Relaxed structures: PdNi2Se2

One point defect at a time was put into PdNi2Se2: Ni vacancy; Pd vacancy (site 1 of 3). The perfect cell has 40 atoms. Its lattice was held, and the atoms relaxed.

PdNi2Se2 (C2/m), relaxed in r2SCAN+rVV10:
{"group": "C2/m", "cell": {"a": 11.867, "b": 10.454, "c": 5.615, "beta": 118.24}, "sites": [["Ni", "8j", 0.1532, 0.3468, 0.4032], ["Ni", "8j", 0.1532, 0.3469, 0.9032], ["Pd", "2a", 0, 0, 0], ["Pd", "2b", 0, 0.5, 0], ["Pd", "2c", 0, 0, 0.5], ["Pd", "2d", 0, 0.5, 0.5], ["Se", "4g", 0, 0.2451, 0], ["Se", "4i", 0.245, 0, 0.2452], ["Se", "8j", 0.17, 0.17, 0.67]]}

A neutral Ni vacancy in PdNi2Se2 (C2/m), 40-atom cell, relaxed in r2SCAN:
39
Lattice="-5.2451 -5.2458 -2.8266 5.2451 -5.2458 -2.8266 0 0 11.3063" pbc="T T T"
Se -1.789 -8.689 -2.843
Pd 0.026 -5.281 -2.831
Se 2.616 -5.263 -2.786
Pd 5.22 -5.242 -2.818
Ni 1.617 -6.862 -1.401
Ni -1.601 -6.847 -1.417
Ni -1.588 -3.632 -1.426
Ni 1.598 -3.61 -1.434
Se 0.008 -7.932 -0.003
Se -3.432 -7.041 0.011
Pd -5.24 -5.246 -0.002
Pd -0.002 -5.248 0.003
Se -3.447 -3.459 -0.011
Se 0.006 -2.567 0.002
Ni 1.595 -6.852 1.412
Ni -1.598 -3.646 1.409
Ni 1.613 -3.632 1.408
Ni -1.575 -6.908 1.45
Pd 0.021 -10.465 2.828
Se 1.789 -8.692 2.838
Se -2.662 -5.256 2.822
Pd 0.01 -5.228 2.832
Se 2.67 -5.244 2.824
Se -1.788 -1.79 2.828
Ni -1.606 -6.852 4.243
Ni -1.618 -3.636 4.229
Ni 1.606 -6.838 4.252
Ni 1.639 -3.642 4.264
Se -0.025 -2.629 5.61
Pd -0.003 -0.03 5.643
Se -0.011 -7.889 5.667
Se 3.472 -7.015 5.653
Pd -0.007 -5.207 5.658
Se 3.432 -3.487 5.718
Ni -1.668 -6.831 7.029
Ni 1.623 -6.844 7.052
Ni -1.602 -3.625 7.089
Se 1.748 -1.811 8.419
Se -2.664 -5.239 8.473

A neutral Ni vacancy in PdNi2Se2 (C2/m), 40-atom cell, relaxed in PBEsol:
39
Lattice="-5.222 -5.2236 -2.7613 5.222 -5.2236 -2.7613 0 0.0001 11.0451" pbc="T T T"
Se -1.756 -8.669 -2.78
Pd 0.024 -5.247 -2.767
Pd 5.196 -5.22 -2.756
Se 2.618 -5.223 -2.744
Ni -1.603 -6.824 -1.386
Ni 1.617 -6.836 -1.371
Ni -1.593 -3.617 -1.393
Ni 1.597 -3.589 -1.392
Se 0.002 -7.912 0.007
Se -3.438 -6.981 0.01
Se 3.467 -6.977 0.003
Pd -5.216 -5.219 -0.001
Pd -0.001 -5.229 0.006
Se -3.452 -3.465 -0.006
Se 0.002 -2.534 0.002
Ni -1.59 -6.898 1.437
Ni 1.603 -6.83 1.381
Ni -1.598 -3.615 1.38
Ni 1.618 -3.601 1.375
Pd 0.015 -10.43 2.761
Se 1.756 -8.681 2.769
Se -2.666 -5.225 2.758
Pd 0.012 -5.206 2.764
Se 2.685 -5.221 2.758
Ni -1.592 -6.819 4.146
Ni 1.605 -6.82 4.149
Ni -1.612 -3.607 4.139
Ni 1.643 -3.614 4.154
Se -0.004 -7.883 5.537
Pd 0.009 -5.179 5.527
Se -0.002 -2.598 5.503
Pd 0.002 -0.024 5.517
Se 3.413 -3.509 5.623
Ni -1.671 -6.813 6.847
Ni 1.621 -6.829 6.888
Ni -1.607 -3.606 6.92
Se 1.71 -1.81 8.19
Se -2.678 -5.223 8.265
Se -1.745 -1.747 8.282

A neutral Ni vacancy in PdNi2Se2 (C2/m), 40-atom cell, relaxed in r2SCAN+rVV10:
39
Lattice="-5.2268 -5.2273 -2.8073 5.2268 -5.2273 -2.8073 0 0 11.2293" pbc="T T T"
Se -1.78 -8.662 -2.825
Pd 0.025 -5.257 -2.816
Se 2.616 -5.238 -2.778
Pd 5.202 -5.224 -2.799
Ni -1.594 -6.822 -1.408
Ni 1.611 -6.833 -1.394
Ni -1.582 -3.622 -1.416
Ni 1.59 -3.6 -1.426
Se 0.006 -7.911 -0.002
Se -3.424 -7.01 0.012
Pd -5.222 -5.227 -0.002
Pd -0.001 -5.23 0.003
Se -3.439 -3.451 -0.01
Se 0.006 -2.549 0.001
Ni -1.569 -6.886 1.445
Ni 1.59 -6.826 1.403
Ni -1.59 -3.632 1.4
Ni 1.606 -3.62 1.399
Pd 0.019 -10.431 2.808
Se 1.777 -8.667 2.818
Se -2.659 -5.235 2.802
Pd 0.01 -5.209 2.813
Se 2.671 -5.225 2.806
Se -1.777 -1.778 2.809
Ni -1.596 -6.823 4.215
Ni 1.599 -6.814 4.222
Ni -1.608 -3.622 4.204
Ni 1.633 -3.63 4.235
Se -0.009 -7.871 5.629
Se 3.464 -6.988 5.614
Pd -0.004 -5.188 5.622
Se -0.017 -2.61 5.582
Pd -0.001 -0.028 5.606
Se 3.416 -3.484 5.691
Ni -1.663 -6.806 6.977
Ni 1.615 -6.821 7.003
Ni -1.598 -3.615 7.04
Se 1.734 -1.81 8.349
Se -2.667 -5.223 8.413

A neutral Pd vacancy (site 1 of 3) in PdNi2Se2 (C2/m), 40-atom cell, relaxed in r2SCAN:
{"group": "C2/m", "cell": {"a": 11.918, "b": 10.49, "c": 11.306, "beta": 118.32}, "sites": [["Ni", "8j", 0.1499, 0.3437, 0.6991], ["Ni", "8j", 0.1534, 0.3452, 0.453], ["Ni", "8j", 0.156, 0.3486, 0.9505], ["Ni", "8j", 0.1586, 0.3504, 0.206], ["Pd", "2b", 0, 0.5, 0], ["Pd", "2c", 0, 0, 0.5], ["Pd", "2d", 0, 0.5, 0.5], ["Pd", "4i", 0.0005, 0.5, 0.7496], ["Pd", "4i", 0.0023, 0, 0.2512], ["Se", "4g", 0, 0.2598, 0], ["Se", "4h", 0, 0.2419, 0.5], ["Se", "4i", 0.2444, 0, 0.6183], ["Se", "4i", 0.25, 0.5, 0.8699], ["Se", "8j", 0.1684, 0.1687, 0.8365], ["Se", "8j", 0.1709, 0.1714, 0.333]]}

A neutral Pd vacancy (site 1 of 3) in PdNi2Se2 (C2/m), 40-atom cell, relaxed in PBEsol:
{"group": "C2/m", "cell": {"a": 11.817, "b": 10.444, "c": 11.045, "beta": 117.86}, "sites": [["Ni", "8j", 0.1508, 0.3429, 0.7], ["Ni", "8j", 0.1544, 0.3446, 0.4532], ["Ni", "8j", 0.1568, 0.348, 0.9513], ["Ni", "8j", 0.1594, 0.3499, 0.2054], ["Pd", "2b", 0, 0.5, 0], ["Pd", "2c", 0, 0, 0.5], ["Pd", "2d", 0, 0.5, 0.5], ["Pd", "4i", 0.0007, 0.5, 0.7494], ["Pd", "4i", 0.003, 0, 0.2497], ["Se", "4g", 0, 0.2564, 0], ["Se", "4h", 0, 0.2404, 0.5], ["Se", "4i", 0.242, 0, 0.6173], ["Se", "4i", 0.2469, 0, 0.1284], ["Se", "8j", 0.1656, 0.1666, 0.8357], ["Se", "8j", 0.1689, 0.1696, 0.3314]]}

A neutral Pd vacancy (site 1 of 3) in PdNi2Se2 (C2/m), 40-atom cell, relaxed in r2SCAN+rVV10:
{"group": "C2/m", "cell": {"a": 11.867, "b": 10.454, "c": 11.229, "beta": 118.24}, "sites": [["Ni", "8j", 0.1504, 0.3449, 0.7001], ["Ni", "8j", 0.1535, 0.3457, 0.4528], ["Ni", "8j", 0.1554, 0.3497, 0.9503], ["Ni", "8j", 0.1577, 0.3507, 0.2047], ["Pd", "2b", 0, 0.5, 0], ["Pd", "2c", 0, 0, 0.5], ["Pd", "2d", 0, 0.5, 0.5], ["Pd", "4i", 0.0003, 0.5, 0.7493], ["Pd", "4i", 0.0021, 0, 0.25], ["Se", "4g", 0, 0.2562, 0], ["Se", "4h", 0, 0.2421, 0.5], ["Se", "4i", 0.2432, 0, 0.6183], ["Se", "4i", 0.2458, 0, 0.1274], ["Se", "8j", 0.168, 0.1687, 0.8366], ["Se", "8j", 0.1704, 0.1712, 0.3325]]}
